Sc4SSeTe4 (C2/m)

Sc4SSeTe4 was derived from Bi4SSeTe4 (C2/m; itself made from Bi2Te2S by substitution) by replacing Bi by Sc.

How was it computed?
VASP relaxed the cell in PBE+D3(BJ), with PBE PAW potentials (S, Sc_sv, Se, Te), a 450 eV cutoff, Gaussian smearing of 0.1 eV.

Computing times, on virtual CPUs of a shared server
Method | k-points | One run
PBE+D3(BJ) (VASP) | 8×5×8 | 3.9 min on 4 CPUs
r2SCAN (VASP) | 8×5×8 | 5.4 min on 8 CPUs
One run is the wall time to compute the 10-atom cell from scratch, at fixed geometry with those k-points, plus any analysis of its bands, orbitals and charges, which differs between methods.

The density of states is a broadened average over interpolated bands, and can be 20% or more from the value at the Fermi level itself. The formation energy's elemental references include the S8 molecule.

Where are the atoms?
The crystal is monoclinic (C2/m). Its primitive cell in POSCAR format:
Sc4SSeTe4
1.0
0 3.8814 0
-0.7864 0 6.6806
9.6684 -1.9407 0.0223
S Se Te Sc
1 1 4 4
Direct
0.5 0.5 0
0 0 0
0.1732 0.3909 0.3465
0.3294 0.1103 0.6587
0.6706 0.8897 0.3413
0.8268 0.6091 0.6535
0.584 0.2006 0.168
0.9175 0.3118 0.8349
0.0825 0.6882 0.1651
0.416 0.7994 0.832

What does the calculation predict?
Method | Formation energy (eV/atom) | Volume per atom (Å³) | Density of states at E_F (states/eV per atom)
PBE+D3(BJ) | −1.391 | 25.08 | 0.16

It has no band gap in PBE+D3(BJ), and the states at the Fermi level are mainly Sc d and Te p.